Relaxed structures: Sn2S2SeTe

In strained Sn2S2SeTe, one Te atom in 4 was replaced by Br, Sb or Bi. All runs used one cell of 24 atoms, in which the atoms and the lattice normal to the strained plane relaxed.

Sn2S2SeTe (P3m1), under -2% of biaxial strain in the (0001) plane (on the ordered crystal's own axes), relaxed in PBE+D3(BJ) (VASP):
{"group": "P3m1", "cell": {"a": 3.715, "c": 12.373}, "sites": [["S", "1a", 0, 0, 0.748], ["S", "1b", "1/3", "2/3", 0.9861], ["Se", "1b", "1/3", "2/3", 0.5246], ["Sn", "1a", 0, 0, 0.3928], ["Sn", "1c", "2/3", "1/3", 0.8666], ["Te", "1c", "2/3", "1/3", 0.2319]]}

Br substituting for Te in Sn2S2SeTe (P3m1), under -2% of biaxial strain in the (0001) plane (on the ordered crystal's own axes), 1 in 4, relaxed in PBE+D3(BJ) (VASP):
{"group": "P3m1", "cell": {"a": 7.429, "c": 12.362}, "sites": [["Br", "1a", 0, 0, 0.2337], ["S", "1b", "1/3", "2/3", 0.7471], ["S", "1c", "2/3", "1/3", 0.9865], ["S", "3d", 0.1668, 0.3337, 0.9862], ["S", "3d", 0.3324, 0.1662, 0.7486], ["Se", "1c", "2/3", "1/3", 0.5257], ["Se", "3d", 0.159, 0.318, 0.5225], ["Sn", "1a", 0, 0, 0.8677], ["Sn", "1b", "1/3", "2/3", 0.4035], ["Sn", "3d", 0.3438, 0.1719, 0.3889], ["Sn", "3d", 0.5001, 0.0002, 0.8667], ["Te", "3d", 0.0158, 0.5079, 0.2324]]}

Sb substituting for Te in Sn2S2SeTe (P3m1), under -2% of biaxial strain in the (0001) plane (on the ordered crystal's own axes), 1 in 4, relaxed in PBE+D3(BJ) (VASP):
24
Lattice="3.7147 -6.4341 0.0957 3.7147 6.4341 -0.0131 0.1415 -0.1076 12.643" pbc="T T T"
Sb 6.763 0.43 2.656
Te 2.033 -3.306 2.855
Te 3.921 -0.109 2.863
Te 2.023 3.073 2.999
Sn 3.872 2.044 5.004
Sn 1.885 -1.105 5.084
Sn 3.87 -4.437 5.215
Sn 5.752 -1.181 5.193
Se 3.767 -2.202 6.663
Se 2.047 1.022 6.74
Se 3.846 4.126 6.736
Se 5.628 1.008 6.788
S 1.957 -1.159 9.518
S 3.804 2.066 9.547
S 3.819 -4.361 9.581
S 5.663 -1.171 9.573
Sn 3.784 -0.082 11.006
Sn 7.513 -0.075 11.025
Sn 5.654 3.159 11.002
Sn 5.655 -3.291 11.081
S 3.785 -2.208 12.519
S 1.905 1.002 12.472
S 5.643 1.008 12.484
S 3.778 4.249 12.467

Bi substituting for Te in Sn2S2SeTe (P3m1), under -2% of biaxial strain in the (0001) plane (on the ordered crystal's own axes), 1 in 4, relaxed in PBE+D3(BJ) (VASP):
24
Lattice="3.7147 -6.4341 -0.0057 3.7147 6.4341 0.1093 0.1776 0.1138 12.7098" pbc="T T T"
Bi 6.491 -0.329 2.638
Te 3.587 0.042 2.727
Te 2.182 3.137 2.866
Te 2.149 -3.397 2.951
Sn 1.833 -0.936 4.922
Sn 3.981 -4.156 5.131
Sn 3.937 2.153 5.07
Sn 5.824 -0.882 5.489
Se 3.736 -1.947 6.604
Se 2.106 1.141 6.758
Se 5.781 1.281 6.935
Se 3.885 4.24 6.854
S 3.885 -4.139 9.544
S 2.024 -0.943 9.546
S 5.698 -0.966 9.618
S 3.851 2.261 9.663
Sn 2.003 -3.091 11.009
Sn 5.695 -3.106 11.094
Sn 3.831 0.101 11.091
Sn 7.559 0.116 11.056
S 1.92 1.156 12.535
S 3.834 -2.043 12.559
S 5.701 1.153 12.579
S 3.827 4.427 12.588
